Relaxed structures: Rb3K3TeS2Se3

A uniaxial stress strained Rb3K3TeS2Se3 along [1-100]. Positive strain is tensile. Indices refer to the conventional cell of the ordered crystal (R3). The atoms and the rest of the lattice relaxed, so that the only stress is the imposed one.

Rb3K3TeS2Se3 (R3), -1.5% uniaxial strain along [1-100], relaxed in HSE06:
12
Lattice="2.6155 4.6332 6.2006 -5.2287 0.0023 6.1976 2.6154 -4.6283 6.1967" pbc="T T T"
Rb 0.159 0.114 6.066
Se -2.612 -1.526 7.986
Se 2.614 -1.536 8.003
Se 0.001 3.09 7.971
K -0.018 -3 9.187
K -2.698 1.466 9.186
K 2.72 1.491 9.182
S -2.614 -1.532 10.272
S 2.616 -1.535 10.277
Te 0.003 3.088 10.557
Rb 0.009 -0.18 12.24
Rb 5.065 0.104 12.264

Rb3K3TeS2Se3 (R3), -1.5% uniaxial strain along [1-100], relaxed in PBEsol:
12
Lattice="2.5853 4.5807 5.9907 -5.166 0.0043 5.9855 2.5851 -4.5719 5.984" pbc="T T T"
Rb 0.163 0.119 5.852
Se -2.577 -1.498 7.658
Se 2.583 -1.516 7.697
Se 0.003 3.058 7.656
K -0.018 -2.969 8.874
K -2.661 1.454 8.872
K 2.685 1.48 8.865
S -2.584 -1.516 9.959
S 2.586 -1.516 9.981
Te 0.003 3.046 10.254
Rb 0.008 -0.178 11.82
Rb 5.003 0.116 11.839

Rb3K3TeS2Se3 (R3), -1.5% uniaxial strain along [1-100], relaxed in r2SCAN:
12
Lattice="2.6062 4.6197 6.1631 -5.2096 0.0029 6.1595 2.6061 -4.6137 6.1584" pbc="T T T"
Rb 0.167 0.121 6.023
Se -2.602 -1.52 7.929
Se 2.605 -1.531 7.945
Se 0.002 3.081 7.903
K -0.016 -2.994 9.131
K -2.688 1.462 9.129
K 2.708 1.485 9.125
S -2.605 -1.528 10.229
S 2.606 -1.53 10.233
Te 0.003 3.078 10.503
Rb 0.008 -0.184 12.164
Rb 5.039 0.115 12.183

Rb3K3TeS2Se3 (R3), -0.75% uniaxial strain along [1-100], relaxed in HSE06:
12
Lattice="2.6351 4.6156 6.1928 -5.2688 0.0011 6.1913 2.635 -4.6133 6.1909" pbc="T T T"
Rb 0.159 0.107 6.055
Se -2.633 -1.529 7.98
Se 2.634 -1.534 7.994
Se 0 3.078 7.956
K -0.017 -2.979 9.177
K -2.719 1.465 9.176
K 2.738 1.492 9.174
S -2.634 -1.533 10.266
S 2.635 -1.534 10.268
Te 0.001 3.076 10.543
Rb 0.008 -0.184 12.234
Rb 5.104 0.096 12.247

Rb3K3TeS2Se3 (R3), -0.75% uniaxial strain along [1-100], relaxed in PBEsol:
12
Lattice="2.6042 4.5621 5.9806 -5.2061 0.0022 5.978 2.6041 -4.5576 5.9773" pbc="T T T"
Rb 0.163 0.109 5.841
Se 0.002 3.044 7.639
Se -2.6 -1.506 7.65
Se 2.603 -1.515 7.685
K -0.017 -2.949 8.86
K -2.681 1.452 8.86
K 2.702 1.48 8.856
S -2.603 -1.515 9.95
S 2.605 -1.515 9.97
Te 0.001 3.037 10.237
Rb 0.006 -0.184 11.811
Rb 5.041 0.104 11.82

Rb3K3TeS2Se3 (R3), -0.75% uniaxial strain along [1-100], relaxed in r2SCAN:
12
Lattice="2.6255 4.6007 6.1537 -5.2497 0.0014 6.152 2.6256 -4.5982 6.1516" pbc="T T T"
Rb 0.167 0.111 6.012
Se -2.624 -1.526 7.92
Se 2.625 -1.529 7.934
Se 0.001 3.067 7.888
K -0.016 -2.972 9.118
K -2.708 1.461 9.117
K 2.726 1.487 9.115
S -2.625 -1.527 10.22
S 2.626 -1.529 10.221
Te 0.001 3.067 10.488
Rb 0.007 -0.19 12.155
Rb 5.078 0.104 12.165

Rb3K3TeS2Se3 (R3), +0.75% uniaxial strain along [1-100], relaxed in HSE06:
12
Lattice="2.6739 4.5805 6.1779 -5.3495 -0.001 6.1795 2.6739 -4.5825 6.1795" pbc="T T T"
Rb 0.159 0.094 6.034
Se -0.001 3.053 7.931
Se -2.676 -1.536 7.968
Se 2.674 -1.531 7.975
K -0.017 -2.937 9.155
K -2.759 1.464 9.157
K 2.773 1.495 9.158
S 2.674 -1.531 10.25
S -2.675 -1.532 10.253
Te -0.001 3.055 10.518
Rb 0.006 -0.191 12.225
Rb 5.182 0.08 12.213

Rb3K3TeS2Se3 (R3), +0.75% uniaxial strain along [1-100], relaxed in PBEsol:
12
Lattice="2.642 4.5246 5.9615 -5.2863 -0.0022 5.9642 2.6419 -4.5288 5.9648" pbc="T T T"
Rb 0.163 0.09 5.82
Se -2.646 -1.523 7.636
Se -0.002 3.014 7.607
Se 2.643 -1.514 7.663
K -0.017 -2.909 8.835
K -2.721 1.447 8.835
K 2.735 1.479 8.839
S -2.643 -1.513 9.936
S 2.642 -1.514 9.949
Te -0.001 3.021 10.206
Rb 0.003 -0.197 11.793
Rb 5.117 0.079 11.783

Rb3K3TeS2Se3 (R3), +0.75% uniaxial strain along [1-100], relaxed in r2SCAN:
12
Lattice="2.6643 4.5644 6.1382 -5.3299 -0.001 6.1396 2.6644 -4.5665 6.1399" pbc="T T T"
Rb 0.167 0.095 5.992
Se -2.665 -1.528 7.907
Se 2.665 -1.525 7.914
Se 0 3.044 7.862
K -0.015 -2.929 9.096
K -2.748 1.462 9.097
K 2.762 1.49 9.099
S -2.666 -1.527 10.206
S 2.664 -1.526 10.202
Te -0.002 3.042 10.462
Rb 0.004 -0.202 12.141
Rb 5.156 0.084 12.132

Rb3K3TeS2Se3 (R3), +1.5% uniaxial strain along [1-100], relaxed in HSE06:
12
Lattice="2.6933 4.563 6.1707 -5.3897 -0.0019 6.1738 2.6933 -4.567 6.174" pbc="T T T"
Rb 0.159 0.088 6.023
Se -0.001 3.041 7.919
Se -2.697 -1.54 7.961
Se 2.695 -1.529 7.966
K -0.016 -2.916 9.145
K -2.78 1.463 9.147
K 2.791 1.496 9.151
S -2.697 -1.532 10.246
S 2.693 -1.529 10.241
Te -0.004 3.044 10.506
Rb 0.005 -0.194 12.221
Rb 5.221 0.072 12.197

Rb3K3TeS2Se3 (R3), +1.5% uniaxial strain along [1-100], relaxed in PBEsol:
12
Lattice="2.6609 4.5058 5.9525 -5.3264 -0.0043 5.9579 2.6608 -4.5143 5.959" pbc="T T T"
Rb 0.163 0.081 5.809
Se -2.67 -1.532 7.63
Se -0.003 3 7.593
Se 2.663 -1.513 7.653
K -0.017 -2.889 8.823
K -2.741 1.444 8.824
K 2.751 1.478 8.832
S -2.663 -1.512 9.93
S 2.66 -1.512 9.939
Te -0.003 3.013 10.192
Rb 0.001 -0.203 11.785
Rb 5.154 0.067 11.766

Rb3K3TeS2Se3 (R3), +1.5% uniaxial strain along [1-100], relaxed in r2SCAN:
12
Lattice="2.6835 4.5454 6.131 -5.3703 -0.0027 6.1346 2.6834 -4.5505 6.1351" pbc="T T T"
Rb 0.167 0.086 5.983
Se -0.002 3.03 7.85
Se -2.689 -1.534 7.902
Se 2.685 -1.524 7.906
K -0.015 -2.906 9.086
K -2.769 1.461 9.089
K 2.779 1.491 9.092
S -2.686 -1.525 10.202
S 2.683 -1.524 10.194
Te -0.002 3.033 10.45
Rb 0.002 -0.208 12.136
Rb 5.195 0.073 12.117

Rb3K3TeS2Se3 (R3), +1.5% uniaxial strain along [1-100], other dimensions held, relaxed in HSE06:
12
Lattice="2.6944 4.5978 6.1845 -5.3887 0 6.1845 2.6944 -4.5978 6.1845" pbc="T T T"
Rb 0.156 0.093 6.038
Se 0.001 3.066 7.934
Se -2.694 -1.543 7.98
Se 2.696 -1.536 7.982
K -0.015 -2.941 9.163
K -2.78 1.471 9.165
K 2.795 1.503 9.167
S -2.695 -1.537 10.265
S 2.695 -1.536 10.258
Te -0.002 3.068 10.521
Rb 0.007 -0.186 12.24
Rb 5.225 0.08 12.224

Rb3K3TeS2Se3 (R3), +1.5% uniaxial strain along [1-100], other dimensions held, relaxed in PBEsol:
12
Lattice="2.6624 4.5433 5.971 -5.3248 0 5.971 2.6624 -4.5433 5.971" pbc="T T T"
Rb 0.161 0.09 5.826
Se -2.665 -1.53 7.65
Se -0.001 3.028 7.614
Se 2.664 -1.517 7.673
K -0.016 -2.911 8.844
K -2.741 1.456 8.847
K 2.757 1.489 8.852
S -2.662 -1.516 9.95
S 2.663 -1.516 9.959
Te 0 3.037 10.214
Rb 0.005 -0.191 11.811
Rb 5.159 0.08 11.798

Rb3K3TeS2Se3 (R3), +1.5% uniaxial strain along [1-100], other dimensions held, relaxed in r2SCAN:
12
Lattice="2.6846 4.5811 6.1459 -5.3692 0 6.1459 2.6846 -4.5811 6.1459" pbc="T T T"
Rb 0.165 0.093 5.998
Se -2.686 -1.537 7.922
Se 2.686 -1.53 7.923
Se 0 3.055 7.866
K -0.014 -2.931 9.105
K -2.769 1.469 9.108
K 2.783 1.499 9.11
S -2.684 -1.531 10.222
S 2.685 -1.53 10.212
Te 0 3.057 10.467
Rb 5.199 0.083 12.145
Rb 0.005 -0.198 12.157
